Relaxed structures: GeSi3

In GeSi3, one Si atom in 18 (site 6 of 9) was replaced by Ga or Sb. All runs used one cell of 24 atoms, in which the atoms and the lattice relaxed.

GeSi3 (Cm), relaxed in PBEsol:
{"group": "Cm", "cell": {"a": 20.157, "b": 3.88, "c": 6.72, "beta": 109.47}, "sites": [["Ge", "2a", 0.2485, 0, 0.2523], ["Ge", "2a", 0.2926, 0.5, 0.1224], ["Ge", "2a", 0.4589, 0, 0.1254], ["Si", "2a", 0.0831, 0, 0.7491], ["Si", "2a", 0.0846, 0.5, 0.2517], ["Si", "2a", 0.1231, 0, 0.1226], ["Si", "2a", 0.1251, 0.5, 0.6252], ["Si", "2a", 0.2496, 0.5, 0.7461], ["Si", "2a", 0.2919, 0, 0.6286], ["Si", "2a", 0.4163, 0, 0.7463], ["Si", "2a", 0.4178, 0.5, 0.2547], ["Si", "2a", 0.4584, 0.5, 0.6255]]}

Ga substituting for Si (site 6 of 9) in GeSi3 (Cm), 1 in 18, relaxed in PBEsol:
24
Lattice="-2.2283 -3.8803 6.3157 2.2271 -3.8805 -6.3163 10.1433 -1.9386 0.0419" pbc="T T T"
Si 10.137 -5.818 -4.654
Ge 6.701 -3.894 -4.692
Si 3.328 -1.936 -2.367
Si 3.379 -5.823 -2.349
Si 10.167 -5.83 -2.304
Si 6.786 -3.9 -2.301
Si 8.994 -7.745 -1.585
Si 5.631 -5.819 -1.597
Si 2.248 -3.882 -1.577
Si 9.023 -3.894 -1.572
Si 2.224 -7.758 0.787
Ge 9.028 -7.76 0.813
Ge 5.667 -5.819 0.801
Si 2.23 -3.883 0.79
Ge 9.039 -3.879 0.834
Ge 5.702 -1.94 0.794
Si 1.13 -5.819 1.593
Si 7.901 -5.821 1.644
Ge 4.473 -3.865 1.623
Si 1.155 -1.941 1.6
Si 7.895 -5.809 3.997
Si 4.542 -3.86 4.008
Ga 3.362 -5.821 4.678
Si -0.007 -3.877 4.731

Sb substituting for Si (site 6 of 9) in GeSi3 (Cm), 1 in 18, relaxed in PBEsol:
24
Lattice="-2.2564 -3.9039 6.3793 2.2535 -3.9142 -6.3866 10.1329 -1.9508 -0.0067" pbc="T T T"
Si 4.446 -3.918 -5.612
Si 10.203 -5.865 -4.731
Si 3.37 -5.868 -2.411
Si 10.164 -5.871 -2.386
Si 6.853 -4.056 -2.434
Si 9.035 -7.804 -1.636
Si 5.604 -5.863 -1.624
Si 2.249 -3.938 -1.588
Si 9.063 -3.923 -1.622
Ge 9 -7.808 0.772
Ge 5.679 -5.857 0.769
Si 2.198 -3.9 0.781
Ge 9.018 -3.908 0.79
Ge 5.667 -1.951 0.994
Ge 4.441 -7.78 1.583
Si 1.13 -5.862 1.559
Si 7.907 -5.857 1.622
Ge 4.441 -3.938 1.589
Si 1.146 -1.952 1.604
Si 0.925 -5.856 3.909
Si 4.582 -3.76 3.947
Si 7.863 -5.85 3.974
Sb 3.367 -5.861 4.768
Si -0.04 -3.877 4.781
